Monoclinic AlInGa2N2As2 from first principles

This crystal was derived from InGaNAs (P3m1; itself made from GaN by substitution) by making a 2 + 2 superlattice of In and Al (11-20) planes (on the ordered crystal's own axes).

How was it computed?
VASP relaxed the cell in PBE, with PBE PAW potentials (N, Al, Ga_d, As, In_d), a 520 eV cutoff, Gaussian smearing of 0.1 eV. A copy was also relaxed with the machine-learned potential MACE-MPA-0.

Computing times, on virtual CPUs of a shared server
Method | k-points | One run
PBE (VASP) | 5×5×4 | 2.6 min on 8 CPUs
MACE-MPA-0 | n/a | under 1 s on 1 CPU
One run is the wall time to compute the 16-atom cell from scratch, at fixed geometry with those k-points, plus any analysis of its bands, orbitals and charges, which differs between methods.

The density of states is a broadened average over interpolated bands, and can be 20% or more from the value at the Fermi level itself.

Where are the atoms?
The crystal is monoclinic (Pc). Its primitive cell in POSCAR format:
AlInGa2N2As2
1.0
6.1558 -0.0012 0
-0.0012 6.3305 0
0 0 7.4103
N Ga As Al In
4 4 4 2 2
Direct
0.3698 0.694 0.0332
0.3702 0.6381 0.4724
0.3698 0.194 0.2168
0.3702 0.1381 0.7776
0.0493 0.6776 0.0136
0.0513 0.6558 0.4882
0.0493 0.1776 0.2364
0.0513 0.1558 0.7618
0.8517 0.0011 0.003
0.9011 0.0044 0.4958
0.8517 0.5011 0.247
0.9011 0.5044 0.7542
0.4418 0.0039 0.0103
0.4418 0.5039 0.2397
0.4648 0.9918 0.4931
0.4648 0.4918 0.7569

What is known of its stability?
At 0 K, MACE-MPA-0 finds no imaginary vibration in a supercell of 64 atoms.

What does the calculation predict?
Property | Method and value
Formation energy (eV/atom) | PBE gives −0.230, MACE-MPA-0 gives −0.304
Volume per atom (Å³) | PBE gives 18.05, MACE-MPA-0 gives 17.72
Bulk modulus (GPa) | MACE-MPA-0 gives 75
Density of states within 0.4 eV of E_F (states/eV per atom) | PBE gives 0.14

It has no band gap in PBE.